Relaxed structures: Sn2Ge3Si3

The amount of Ga in Sn2Ge3Si3 was varied, by putting it in place of one Ge atom (next to 1 Si and 3 Sn) in cells of 32 and 16 atoms. In each cell the atoms and the lattice relaxed.

Ga substituting for Ge (next to 1 Si and 3 Sn) in Sn2Ge3Si3 (R3m), 8.33% Ga, relaxed in PBEsol (VASP):
{"group": "R3m", "cell": {"a": 8.158, "c": 40.605}, "sites": [["Ga", "3a", 0, 0, 0.0558], ["Ge", "3a", 0, 0, 0.5017], ["Ge", "3a", 0, 0, 0.8148], ["Ge", "9b", 0.0003, 0.5001, 0.5017], ["Ge", "9b", 0.0045, 0.5023, 0.0583], ["Ge", "9b", 0.1671, 0.3342, 0.1487], ["Si", "3a", 0, 0, 0.315], ["Si", "3a", 0, 0, 0.5603], ["Si", "3a", 0, 0, 0.9977], ["Si", "9b", 0.0002, 0.5001, 0.9991], ["Si", "9b", 0.0002, 0.5001, 0.3148], ["Si", "9b", 0.0007, 0.5003, 0.5607], ["Sn", "3a", 0, 0, 0.2508], ["Sn", "3a", 0, 0, 0.7495], ["Sn", "9b", 0.0016, 0.5008, 0.2508], ["Sn", "9b", 0.0082, 0.5041, 0.7507]]}

Ga substituting for Ge (next to 1 Si and 3 Sn) in Sn2Ge3Si3 (R3m), 16.7% Ga, relaxed in PBEsol (VASP):
16
Lattice="-2.0332 3.5215 0 2.0332 3.5215 0 -2.0332 1.1738 -27.233" pbc="T T T"
Ga 0 4.695 -24.953
Sn -2.033 5.869 -23.732
Ge -2.033 5.869 -21.105
Ge -2.033 3.522 -20.289
Si -2.033 3.522 -17.893
Sn 0 4.695 -16.935
Si 0 4.695 -14.335
Si -2.033 5.869 -13.638
Ge 0 2.348 -11.246
Sn -2.033 3.522 -10.213
Ge -2.033 3.522 -7.578
Ge 0 4.695 -6.775
Si 0 4.695 -4.384
Sn 0 2.348 -3.422
Si 0 2.348 -0.821
Si -2.033 3.522 -0.12
